Relaxed structures: AgAlS2

The amount of Na in AgAlS2 was varied, by putting it in place of one Ag atom in cells of 36 and 16 atoms. In each cell the atoms and the lattice relaxed.

Na substituting for Ag in AgAlS2 (P3m1), 11.1% Na, relaxed in HSE06 (our DFT code):
{"group": "R3m", "cell": {"a": 10.572, "c": 20.638}, "sites": [["Ag", "3a", 0, 0, 0.3338], ["Ag", "3a", 0, 0, 0.6681], ["Ag", "18c", 0.0159, 0.3432, 0.3341], ["Al", "9b", 0.1087, 0.5543, 0.1772], ["Al", "9b", 0.1098, 0.2196, 0.1803], ["Al", "9b", 0.1103, 0.5552, 0.5133], ["Na", "3a", 0, 0, 0.9968], ["S", "3a", 0, 0, 0.122], ["S", "3a", 0, 0, 0.4518], ["S", "3a", 0, 0, 0.787], ["S", "9b", 0.2198, 0.4395, 0.5792], ["S", "9b", 0.2213, 0.4425, 0.9148], ["S", "9b", 0.2214, 0.1107, 0.578], ["S", "18c", 0.0021, 0.3347, 0.7854]]}

Na substituting for Ag in AgAlS2 (P3m1), 11.1% Na, relaxed in PBEsol (our DFT code):
{"group": "R3m", "cell": {"a": 10.502, "c": 20.398}, "sites": [["Ag", "3a", 0, 0, 0.3317], ["Ag", "3a", 0, 0, 0.6692], ["Ag", "18c", 0.0359, 0.3667, 0.3344], ["Al", "9b", 0.1072, 0.5536, 0.174], ["Al", "9b", 0.1084, 0.2167, 0.1819], ["Al", "9b", 0.1084, 0.5542, 0.5149], ["Na", "3a", 0, 0, 0.9967], ["S", "3a", 0, 0, 0.1216], ["S", "3a", 0, 0, 0.4484], ["S", "3a", 0, 0, 0.7883], ["S", "9b", 0.218, 0.436, 0.5809], ["S", "9b", 0.2192, 0.1096, 0.5765], ["S", "9b", 0.2209, 0.4418, 0.9183], ["S", "18c", 0.0046, 0.3361, 0.7839]]}

Na substituting for Ag in AgAlS2 (P3m1), 11.1% Na, relaxed in r2SCAN (our DFT code):
{"group": "R3m", "cell": {"a": 10.568, "c": 20.649}, "sites": [["Ag", "3a", 0, 0, 0.3333], ["Ag", "3a", 0, 0, 0.6693], ["Ag", "18c", 0.0306, 0.3567, 0.3349], ["Al", "9b", 0.1076, 0.5538, 0.1756], ["Al", "9b", 0.1087, 0.2174, 0.1805], ["Al", "9b", 0.1095, 0.5547, 0.5144], ["Na", "3a", 0, 0, 0.9961], ["S", "3a", 0, 0, 0.121], ["S", "3a", 0, 0, 0.4505], ["S", "3a", 0, 0, 0.7881], ["S", "9b", 0.2191, 0.4382, 0.58], ["S", "9b", 0.2207, 0.1103, 0.5765], ["S", "9b", 0.2214, 0.4429, 0.9156], ["S", "18c", 0.0031, 0.335, 0.7849]]}

Na substituting for Ag in AgAlS2 (P3m1), 25% Na, relaxed in HSE06 (our DFT code):
{"group": "P3m1", "cell": {"a": 7.064, "c": 6.903}, "sites": [["Ag", "3d", 0.0231, 0.5115, 0.0023], ["Al", "1b", "1/3", "2/3", 0.5333], ["Al", "3d", 0.3349, 0.1674, 0.5393], ["Na", "1a", 0, 0, 0.9926], ["S", "1a", 0, 0, 0.3698], ["S", "1c", "2/3", "1/3", 0.7389], ["S", "3d", 0.1705, 0.3411, 0.738], ["S", "3d", 0.5006, 0.0011, 0.3555]]}

Na substituting for Ag in AgAlS2 (P3m1), 25% Na, relaxed in PBEsol (our DFT code):
{"group": "P3m1", "cell": {"a": 7.028, "c": 6.831}, "sites": [["Ag", "3d", 0.041, 0.5205, 0.0015], ["Al", "1b", "1/3", "2/3", 0.5289], ["Al", "3d", 0.3369, 0.1685, 0.5406], ["Na", "1a", 0, 0, 0.9945], ["S", "1a", 0, 0, 0.3715], ["S", "1c", "2/3", "1/3", 0.7462], ["S", "3d", 0.1715, 0.343, 0.7402], ["S", "3d", 0.5011, 0.0023, 0.3507]]}

Na substituting for Ag in AgAlS2 (P3m1), 25% Na, relaxed in r2SCAN (our DFT code):
{"group": "P3m1", "cell": {"a": 7.067, "c": 6.903}, "sites": [["Ag", "3d", 0.0338, 0.5169, 0.0034], ["Al", "1b", "1/3", "2/3", 0.5319], ["Al", "3d", 0.3356, 0.1678, 0.5394], ["Na", "1a", 0, 0, 0.9924], ["S", "1a", 0, 0, 0.3695], ["S", "1c", "2/3", "1/3", 0.7406], ["S", "3d", 0.1705, 0.341, 0.7382], ["S", "3d", 0.5007, 0.0013, 0.3542]]}

Na substituting for Ag in AgAlS2 (P3m1), 25% Na, relaxed in LDA (GPAW):
{"group": "P3m1", "cell": {"a": 6.97, "c": 6.753}, "sites": [["Ag", "3d", 0.0426, 0.5213, 0.001], ["Al", "1b", "1/3", "2/3", 0.5279], ["Al", "3d", 0.337, 0.1685, 0.5409], ["Na", "1a", 0, 0, 0.9935], ["S", "1a", 0, 0, 0.3701], ["S", "1c", "2/3", "1/3", 0.7496], ["S", "3d", 0.1714, 0.3429, 0.7414], ["S", "3d", 0.5014, 0.0028, 0.3497]]}
